Computed properties of Zn2SnSiAs4 (Ama2)

This crystal was derived from ZnSnAs2 (I-42d) by replacing 50% of the Sn by Ge in an ordered pattern, then rearranging the Zn and Ge atoms into a pattern of space group Ama2, then replacing Ge by Si.

r2SCAN: meta-GGA DFT (VASP), gave the structure
PBEsol: plane-wave DFT (VASP), relaxed for itself
SevenNet-0: machine-learned potential, relaxed for itself

Computing times, on virtual CPUs of a shared Intel Xeon server
Method | k-points | One run
r2SCAN (VASP) | 5×5×4 | not given
r2SCAN (GPAW) | 5×5×4 | 42 min on 8 CPUs
PBEsol (VASP) | 5×5×4 | not given
MS-PBEl (VASP) | 5×5×4 | not given
HSE06 (VASP) | 6×6×4 | not given
SevenNet-0 | n/a | under 1 s on 1 CPU
One run is the wall time to compute the 16-atom cell from scratch, at fixed geometry with those k-points, plus any analysis of its bands, orbitals and charges, which differs between methods. HSE06 (VASP) takes its exact exchange from every second k-point along each axis.

The crystal is orthorhombic (Ama2). Its primitive cell in extended XYZ format, in Å:
16
Lattice="-2.8634 -2.8634 -5.7324 -2.8634 -2.8634 5.7324 -5.7326 5.7326 0" pbc="T T T"
Zn -2.865 0.001 -2.807
Zn -0.104 -0.104 0.027
Zn -5.626 0.107 0.027
Zn -5.731 2.868 -2.807
Si -5.731 2.868 2.797
Si -2.865 0.001 2.797
As -1.335 -1.335 -1.581
As -7.102 -1.369 -1.475
As -7.089 1.383 1.528
As -4.244 -1.504 -4.204
As -4.355 -4.355 -1.475
As -4.395 1.338 -1.581
As -4.349 -1.356 1.528
As -7.237 1.489 -4.204
Sn -2.744 -2.744 -0.018
Sn -2.986 2.746 -0.018

Zn has 4 As at 2.37 to 2.57 Å; Si has 4 As at 2.38 to 2.50 Å; Sn has 4 As at 2.53 to 2.71 Å.

At 0 K, SevenNet-0 finds no imaginary vibration at the zone centre.

Property | Method and value
Formation energy (eV/atom) | r2SCAN gives −0.210, PBEsol gives −0.102, SevenNet-0 gives −0.162
Volume per atom (Å³) | r2SCAN gives 23.52, PBEsol gives 23.34, SevenNet-0 gives 24.50
Bulk modulus (GPa) | SevenNet-0 gives 52

It has no band gap in r2SCAN.